Relaxed structures: NaCaIrH6

One point defect at a time was put into NaCaIrH6: H vacancy; Ir-on-Na antisite; H interstitial. The perfect cell has 72 atoms. Its lattice was held, and the atoms relaxed.

A neutral H vacancy in NaCaIrH6 (F-43m), 72-atom cell, spin-polarized, relaxed in r2SCAN:
{"group": "Imm2", "cell": {"a": 10.147, "b": 10.147, "c": 14.35}, "sites": [["Ca", "4c", 0.2479, 0.5, 0.0006], ["Ca", "4c", 0.2497, 0, 0], ["Ca", "4d", 0, 0.2497, 0.749], ["Ca", "4d", 0, 0.2497, 0.2505], ["H", "2a", 0, 0, 0.0091], ["H", "2a", 0, 0, 0.2414], ["H", "2a", 0, 0, 0.7396], ["H", "2b", 0, 0.5, 0.0094], ["H", "2b", 0, 0.5, 0.2417], ["H", "2b", 0, 0.5, 0.5088], ["H", "2b", 0, 0.5, 0.741], ["H", "8e", 0.116, 0.3837, 0.1257], ["H", "8e", 0.1161, 0.1165, 0.6224], ["H", "8e", 0.1161, 0.1161, 0.1253], ["H", "8e", 0.1163, 0.384, 0.6249], ["H", "8e", 0.1336, 0.3661, 0.8751], ["H", "8e", 0.1337, 0.1336, 0.3767], ["H", "8e", 0.1338, 0.134, 0.8741], ["H", "8e", 0.134, 0.3661, 0.3752], ["H", "8e", 0.2486, 0.2492, 0.9914], ["H", "8e", 0.2492, 0.249, 0.2591], ["Ir", "2a", 0, 0, 0.1252], ["Ir", "2a", 0, 0, 0.6252], ["Ir", "2b", 0, 0.5, 0.1256], ["Ir", "2b", 0, 0.5, 0.6249], ["Ir", "8e", 0.2499, 0.2501, 0.8753], ["Na", "4c", 0.2499, 0.5, 0.7503], ["Na", "4c", 0.2499, 0, 0.7496], ["Na", "4d", 0, 0.2496, 0], ["Na", "4d", 0, 0.2521, 0.5]]}

A neutral H vacancy in NaCaIrH6 (F-43m), 72-atom cell, spin-polarized, relaxed in PBEsol:
{"group": "Imm2", "cell": {"a": 10.08, "b": 10.08, "c": 14.256}, "sites": [["Ca", "4c", 0.2481, 0.5, 0.0006], ["Ca", "4c", 0.2497, 0, 0.9999], ["Ca", "4d", 0, 0.2497, 0.2504], ["Ca", "4d", 0, 0.2501, 0.749], ["H", "2a", 0, 0, 0.0078], ["H", "2a", 0, 0, 0.2425], ["H", "2a", 0, 0, 0.7411], ["H", "2b", 0, 0.5, 0.0081], ["H", "2b", 0, 0.5, 0.2428], ["H", "2b", 0, 0.5, 0.5075], ["H", "2b", 0, 0.5, 0.7422], ["H", "8e", 0.1171, 0.3825, 0.1256], ["H", "8e", 0.1173, 0.1177, 0.6229], ["H", "8e", 0.1173, 0.1173, 0.1252], ["H", "8e", 0.1175, 0.3828, 0.6248], ["H", "8e", 0.1324, 0.3673, 0.8751], ["H", "8e", 0.1326, 0.1323, 0.3764], ["H", "8e", 0.1326, 0.1328, 0.8741], ["H", "8e", 0.1328, 0.3673, 0.3752], ["H", "8e", 0.2488, 0.2493, 0.9925], ["H", "8e", 0.2493, 0.249, 0.2579], ["Ir", "2a", 0, 0, 0.1252], ["Ir", "2a", 0, 0, 0.6259], ["Ir", "2b", 0, 0.5, 0.1255], ["Ir", "2b", 0, 0.5, 0.6248], ["Ir", "8e", 0.25, 0.2502, 0.8752], ["Na", "4c", 0.2498, 0.5, 0.2496], ["Na", "4c", 0.2499, 0.5, 0.7502], ["Na", "4d", 0, 0.2497, 0], ["Na", "4d", 0, 0.2515, 0.5]]}

A neutral Ir-on-Na antisite in NaCaIrH6 (F-43m), 72-atom cell, spin-polarized, relaxed in r2SCAN:
{"group": "R3m", "cell": {"a": 10.147, "c": 24.854}, "sites": [["Ca", "3a", 0, 0, 0.2497], ["Ca", "3a", 0, 0, 0.7508], ["Ca", "9b", 0.0038, 0.5019, 0.2497], ["Ca", "9b", 0.0083, 0.5041, 0.751], ["H", "9b", 0.0773, 0.1546, 0.6642], ["H", "9b", 0.0784, 0.1567, 0.167], ["H", "9b", 0.0818, 0.1637, 0.9174], ["H", "9b", 0.0895, 0.179, 0.419], ["H", "9b", 0.1529, 0.0764, 0.0896], ["H", "9b", 0.1549, 0.0774, 0.5866], ["H", "9b", 0.1789, 0.0895, 0.3277], ["H", "9b", 0.1797, 0.0898, 0.8307], ["H", "18c", 0.0113, 0.2548, 0.4967], ["H", "18c", 0.0131, 0.2599, 0.0001], ["H", "18c", 0.085, 0.4024, 0.9202], ["H", "18c", 0.0894, 0.4112, 0.4197], ["Ir", "3a", 0, 0, 0.129], ["Ir", "3a", 0, 0, 0.6254], ["Ir", "3a", 0, 0, 0.9577], ["Ir", "9b", 0.0002, 0.5001, 0.1249], ["Ir", "9b", 0.0048, 0.5024, 0.6269], ["Na", "3a", 0, 0, 0.4984], ["Na", "9b", 0.0005, 0.5002, 0.4997], ["Na", "9b", 0.1676, 0.3353, 0.3342]]}

A neutral Ir-on-Na antisite in NaCaIrH6 (F-43m), 72-atom cell, spin-polarized, relaxed in PBEsol:
{"group": "R3m", "cell": {"a": 10.08, "c": 24.691}, "sites": [["Ca", "3a", 0, 0, 0.25], ["Ca", "3a", 0, 0, 0.7508], ["Ca", "9b", 0.0036, 0.5018, 0.2497], ["Ca", "9b", 0.0081, 0.5041, 0.7511], ["H", "9b", 0.0781, 0.1563, 0.6646], ["H", "9b", 0.0792, 0.1584, 0.1675], ["H", "9b", 0.0797, 0.1595, 0.916], ["H", "9b", 0.0886, 0.1772, 0.4186], ["H", "9b", 0.1538, 0.0769, 0.0889], ["H", "9b", 0.1565, 0.0782, 0.5862], ["H", "9b", 0.178, 0.089, 0.831], ["H", "9b", 0.1796, 0.0898, 0.3284], ["H", "18c", 0.0096, 0.2536, 0.0005], ["H", "18c", 0.0097, 0.2542, 0.4971], ["H", "18c", 0.0844, 0.4028, 0.9202], ["H", "18c", 0.0885, 0.4119, 0.4192], ["Ir", "3a", 0, 0, 0.129], ["Ir", "3a", 0, 0, 0.6254], ["Ir", "3a", 0, 0, 0.9577], ["Ir", "9b", 0.0002, 0.5001, 0.1248], ["Ir", "9b", 0.0073, 0.5036, 0.627], ["Na", "3a", 0, 0, 0.4987], ["Na", "9b", 0.0002, 0.5001, 0.4997], ["Na", "9b", 0.1676, 0.3352, 0.3341]]}

A neutral H interstitial in NaCaIrH6 (F-43m), 72-atom cell, spin-polarized, relaxed in r2SCAN:
73
Lattice="0 7.1748 7.1748 7.1748 0 7.1748 7.1748 7.1748 0" pbc="T T T"
H 9.071 6.898 2.565
Ca 3.565 3.592 3.587
Na 7.135 3.557 3.618
Na 3.73 0.072 3.695
H 5.368 5.374 3.713
Ca 7.057 7.251 3.679
H 8.958 8.957 3.714
H 5.382 3.711 5.382
H 3.71 5.375 5.4
Ir 5.383 5.377 5.381
H 7.055 5.374 5.363
H 5.384 7.051 5.381
H 8.955 7.298 5.389
H 7.286 8.98 5.391
Ir 8.958 8.974 5.388
H 10.627 8.976 5.391
H 8.961 10.647 5.39
H 5.397 5.374 7.05
Na 7.019 0.079 7.065
Na 3.632 3.554 7.146
Ca 3.713 7.254 7.084
H 8.961 8.994 7.064
Ca 7.119 10.717 7.131
Ca 7.198 3.593 7.178
Na 10.741 3.606 7.188
Na 7.211 7.166 7.197
Ca 10.722 7.176 7.187
H 8.968 5.38 7.299
H 5.398 8.986 7.299
H 12.535 8.986 7.301
H 8.988 12.301 7.352
H 1.687 6.862 8.133
H 10.633 12.649 8.949
H 8.968 3.709 8.97
H 7.301 5.379 8.97
Ir 8.968 5.379 8.97
H 10.636 5.379 8.97
H 8.968 7.053 8.97
H 5.41 7.312 8.971
H 12.527 7.312 8.969
H 3.72 8.955 8.974
Ir 5.394 8.981 8.971
H 7.066 9.002 8.973
H 10.871 9.002 8.968
Ir 12.543 8.981 8.969
H 14.217 8.955 8.966
H 5.377 10.65 8.974
H 12.561 10.65 8.967
H 8.969 10.992 8.981
H 7.305 12.649 8.978
Ir 8.969 12.671 8.962
H 8.969 5.38 10.642
H 5.4 8.984 10.639
H 12.54 8.985 10.642
H 8.956 12.339 10.585
Na 10.728 7.166 10.742
Na 7.196 3.605 10.752
Ca 7.213 7.176 10.752
Ca 10.815 10.719 10.807
H 8.976 8.994 10.876
H 12.571 12.554 10.888
H 8.981 7.298 12.55
H 7.31 8.976 12.548
H 10.651 8.981 12.547
H 8.976 10.647 12.549
H 10.882 12.556 12.538
Ir 8.978 8.974 12.552
H 12.555 10.885 12.557
Ir 12.555 12.555 12.557
H 14.228 12.557 12.575
H 12.553 14.225 12.555
H 8.98 8.958 14.225
H 12.538 12.555 14.225

A neutral H interstitial in NaCaIrH6 (F-43m), 72-atom cell, spin-polarized, relaxed in PBEsol:
73
Lattice="0 7.1278 7.1278 7.1278 0 7.1278 7.1278 7.1278 0" pbc="T T T"
H 9.011 6.892 2.527
Na 7.091 3.536 3.591
Ca 3.543 3.566 3.563
Na 3.706 0.067 3.668
H 5.332 5.337 3.671
Ca 7.009 7.201 3.653
H 8.9 8.889 3.671
H 5.347 3.668 5.347
Ir 5.347 5.34 5.346
H 7.026 5.338 5.33
H 5.348 7.021 5.345
H 3.669 5.339 5.363
H 8.897 7.231 5.352
H 7.221 8.92 5.356
Ir 8.9 8.912 5.351
H 10.575 8.916 5.357
H 8.902 10.593 5.354
Na 6.972 0.074 7.022
H 5.363 5.337 7.021
Ca 3.69 7.204 7.039
H 8.901 8.935 7.033
Na 3.605 3.533 7.101
Ca 7.15 3.567 7.131
Na 10.671 3.578 7.141
Na 7.163 7.118 7.148
Ca 10.653 7.128 7.14
Ca 7.073 10.648 7.085
H 8.909 5.343 7.233
H 5.365 8.928 7.233
H 12.45 8.928 7.237
H 8.93 12.248 7.279
H 1.676 6.858 8.101
H 8.91 3.666 8.912
H 7.236 5.342 8.912
Ir 8.91 5.343 8.911
H 10.584 5.342 8.911
H 8.91 7.022 8.911
H 5.376 7.246 8.911
H 12.443 7.246 8.912
H 3.681 8.896 8.914
Ir 5.361 8.921 8.912
H 7.04 8.942 8.913
H 10.78 8.942 8.911
Ir 12.459 8.921 8.911
H 14.138 8.896 8.908
H 5.342 10.597 8.914
H 12.478 10.597 8.91
H 8.91 10.907 8.92
H 7.239 12.563 8.916
Ir 8.91 12.59 8.904
H 10.581 12.564 8.894
H 8.896 12.284 10.539
H 8.911 5.342 10.589
H 5.368 8.926 10.585
H 12.456 8.926 10.59
Na 7.148 3.578 10.682
Ca 7.165 7.128 10.682
Na 10.658 7.118 10.673
Ca 10.744 10.649 10.736
H 8.917 8.935 10.789
H 12.49 12.468 10.799
H 8.923 7.232 12.469
H 7.244 8.916 12.465
Ir 8.92 8.912 12.471
H 10.598 8.921 12.465
H 8.918 10.593 12.468
H 12.473 10.792 12.475
H 10.793 12.469 12.458
Ir 12.472 12.469 12.474
H 14.151 12.47 12.491
H 12.471 14.145 12.472
H 12.454 12.468 14.149
H 8.92 8.89 14.152
